Crystal record: Li2ReSe3 (R-3c)

This crystal was modelled from Li2ReO3 (R3c) by replacing O by Se.

How was it computed?
The geometry is from PBEsol (VASP, 520 eV cutoff) under symmetry constraints. Values from the machine-learned potential MACE-MPA-0, r2SCAN (VASP) and N12 (VASP) follow a separate relaxation.

Computing times, on virtual CPUs of a shared Intel Xeon server
Method | k-points | One run
PBEsol (VASP) | 6×6×6 | 4.2 min on 1 CPU
N12 (VASP) | 6×6×6 | 4.4 min on 1 CPU
r2SCAN (VASP) | 6×6×6 | 57 s on 16 CPUs
MACE-MPA-0 | n/a | under 1 s on 1 CPU
One run is the wall time to compute the 12-atom cell from scratch, at fixed geometry with those k-points, plus any analysis of its bands, orbitals and charges, which differs between methods.

N12 is a nonseparable gradient functional of the Minnesota family, fitted to molecules and solids. The density of states is a broadened average over interpolated bands, and can be 20% or more from the value at the Fermi level itself.

Where are the atoms?
Trigonal, R-3c (No. 167, hexagonal axes), with a = 6.382 Å, c = 16.985 Å
Li 12c (0, 0, 0.1719)
Se 18e (0, 0.6571, 1/4)
Re 6b (0, 0, 0)

What is known of its stability?
At 0 K, MACE-MPA-0 finds it unstable, with imaginary vibration at the zone centre (down to 48i cm⁻¹).

What does the calculation predict?
Formation energy (eV/atom): PBEsol gives −0.568, MACE-MPA-0 gives −0.529, r2SCAN gives −0.665, N12 gives −0.441
Volume per atom (Å³): PBEsol gives 16.64, MACE-MPA-0 gives 17.55, r2SCAN gives 17.05, N12 gives 16.44
Bulk modulus (GPa): MACE-MPA-0 gives 59
Density of states within 0.4 eV of E_F (states/eV per atom): PBEsol gives 0.51, r2SCAN gives 0.51, N12 gives 0.52

It has no band gap in PBEsol, and the states at the Fermi level are mainly Re d and Se p.